Al4P3As (Pmm2)

Al4P3As was derived from In4P3As (Pmm2; itself made from InP by substitution) by replacing In by Al.

Method
Structure relaxed by LDA in the program VASP. Also run on that structure: the hybrid HSE06@PBE (GPAW). Relaxed separately: the machine-learned potential PET-MAD-S 1.6.

Computing times, on virtual CPUs of a shared server
Method | k-points | One run
LDA (VASP) | 7×4×5 | not given
r2SCAN (VASP) | 7×4×5 | not given
HSE06@PBE (GPAW) | 4×2×3 | 40 s on 2 CPUs
PET-MAD-S 1.6 | n/a | under 1 s on 1 CPU
One run is the wall time to compute the 8-atom cell from scratch, at fixed geometry with those k-points, plus any analysis of its bands, orbitals and charges, which differs between methods.

The formation energy's elemental references include orthorhombic P.

Structure
{"space_group": "Pmm2 (No. 25)", "abc_angstrom": [3.885, 7.769, 5.49], "angles": [90, 90, 90], "sites": [["P", "2h", 0.5, 0.2461, 0.25], ["P", "1a", 0, 0, 0.7496], ["As", "1b", 0, 0.5, 0.7505], ["Al", "2g", 0, 0.2435, 0.0043], ["Al", "1c", 0.5, 0, 0.5039], ["Al", "1d", 0.5, 0.5, 0.4874]]}

Stability
At 0 K, LDA finds no imaginary vibration at the zone centre.

Properties
Property | Method and value
Band gap (eV) | LDA gives 1.19, HSE06@PBE gives 2.01
Formation energy (eV/atom) | LDA gives −0.567, PET-MAD-S 1.6 gives −0.702
Volume per atom (Å³) | LDA gives 20.71, PET-MAD-S 1.6 gives 21.09
Mean static permittivity | LDA gives 10.7
Bulk modulus (GPa) | LDA gives 86, PET-MAD-S 1.6 gives 76

In LDA the gap is indirect; the valence edge is mainly As p and P p.